Relaxed structures: Nb2AlNi

In Nb2AlNi at 8 GPa, every Nb atom was replaced by Ta or W. Each began in the structure of Nb2AlNi, and the atoms and the lattice relaxed at 8 GPa within its symmetry.

Ta2AlNi (Pmm2), at 8 GPa, relaxed in PBEsol (Quantum ESPRESSO):
{"group": "Pmm2", "cell": {"a": 2.773, "b": 4.45, "c": 4.714}, "sites": [["Al", "1c", 0.5, 0, 0.338], ["Ni", "1d", 0.5, 0.5, 0.6523], ["Ta", "1a", 0, 0, 0.8315], ["Ta", "1b", 0, 0.5, 0.1782]]}
